Computed properties of Ag5Au2 (I4/mmm)

This crystal was derived from Ag5Cu2 (I4/mmm) by replacing Cu by Au.

How was it computed?
r2SCAN: meta-GGA DFT (our DFT code), gave the structure
PBEsol: plane-wave DFT (our DFT code), relaxed for itself
MACE-MPA-0: machine-learned potential, relaxed for itself

Computing times, on virtual CPUs of a shared AMD EPYC server
Method | k-points | One run
r2SCAN (our DFT code) | 12×12×12 | 2.3 min on 1 CPU
PBEsol (our DFT code) | 12×12×12 | 87 s on 1 CPU
rMS-RPBEl (VASP) | 12×12×12 | not given
r2SCAN+SOC (our DFT code) | 12×12×12 | 61 s on 4 CPUs
HSE06 (our DFT code) | 10×10×10 | 38 s on 16 CPUs
MACE-MPA-0 | n/a | under 1 s on 1 CPU
One run is the wall time to compute the 7-atom cell from scratch, at fixed geometry with those k-points, plus any analysis of its bands, orbitals and charges, which differs between methods.

The density of states is a broadened average over interpolated bands, and can be 20% or more from the value at the Fermi level itself.

Where are the atoms?
{"space_group": "I4/mmm (No. 139)", "abc_angstrom": [2.922, 2.922, 28.448], "angles": [90, 90, 90], "sites": [["Au", "4e", 0, 0, 0.2865], ["Ag", "2a", 0, 0, 0], ["Ag", "4e", 0, 0, 0.1423], ["Ag", "4e", 0, 0, 0.4289]]}

What does the calculation predict?
Property | Method and value
Formation energy (eV/atom) | r2SCAN gives −0.022, PBEsol gives −0.016, MACE-MPA-0 gives −0.018
Volume per atom (Å³) | r2SCAN gives 17.35, PBEsol gives 16.73, MACE-MPA-0 gives 18.00
Bulk modulus (GPa) | r2SCAN gives 115, PBEsol gives 134, MACE-MPA-0 gives 93
Density of states at E_F (states/eV per atom) | r2SCAN gives 0.27, PBEsol gives 0.29
Shear modulus (GPa) | r2SCAN gives 29, PBEsol gives 35, MACE-MPA-0 gives 26
Debye temperature from elasticity (K) | r2SCAN gives 195, PBEsol gives 214, MACE-MPA-0 gives 185
Highest phonon at Γ (cm⁻¹) | PBEsol gives 175, MACE-MPA-0 gives 142

It has no band gap in r2SCAN. It has none in HSE06 either.

What is known of its stability?
At 0 K, PBEsol finds no imaginary vibration at the zone centre.